Relaxed structures: Co2NiSi6

Biaxial strain was applied to Co2NiSi6 in the (001) plane. Positive strain is tensile. The atoms and the rest of the lattice relaxed, so that the only stress is the imposed one.

Co2NiSi6 (I4/mmm), -2.4% biaxial strain in the (001) plane, relaxed in PBE:
{"group": "I4/mmm", "cell": {"a": 3.707, "c": 16.635}, "sites": [["Co", "4e", 0, 0, 0.3339], ["Ni", "2a", 0, 0, 0], ["Si", "4d", 0, 0.5, 0.25], ["Si", "8g", 0, 0.5, 0.0856]]}

Co2NiSi6 (I4/mmm), -1.2% biaxial strain in the (001) plane, relaxed in PBE:
{"group": "I4/mmm", "cell": {"a": 3.753, "c": 16.385}, "sites": [["Co", "4e", 0, 0, 0.334], ["Ni", "2a", 0, 0, 0], ["Si", "4d", 0, 0.5, 0.25], ["Si", "8g", 0, 0.5, 0.0855]]}

Co2NiSi6 (I4/mmm), +1.2% biaxial strain in the (001) plane, relaxed in PBE:
{"group": "I4/mmm", "cell": {"a": 3.844, "c": 15.911}, "sites": [["Co", "4e", 0, 0, 0.3343], ["Ni", "2a", 0, 0, 0], ["Si", "4d", 0, 0.5, 0.25], ["Si", "8g", 0, 0.5, 0.0852]]}

Co2NiSi6 (I4/mmm), +2.4% biaxial strain in the (001) plane, relaxed in PBE:
{"group": "I4/mmm", "cell": {"a": 3.89, "c": 15.7}, "sites": [["Co", "4e", 0, 0, 0.3344], ["Ni", "2a", 0, 0, 0], ["Si", "4d", 0, 0.5, 0.25], ["Si", "8g", 0, 0.5, 0.0851]]}

Co2NiSi6 (I4/mmm), +2.4% biaxial strain in the (001) plane, other dimensions held, relaxed in PBE:
{"group": "I4/mmm", "cell": {"a": 3.89, "c": 16.138}, "sites": [["Co", "4e", 0, 0, 0.3342], ["Ni", "2a", 0, 0, 0], ["Si", "4d", 0, 0.5, 0.25], ["Si", "8g", 0, 0.5, 0.0854]]}
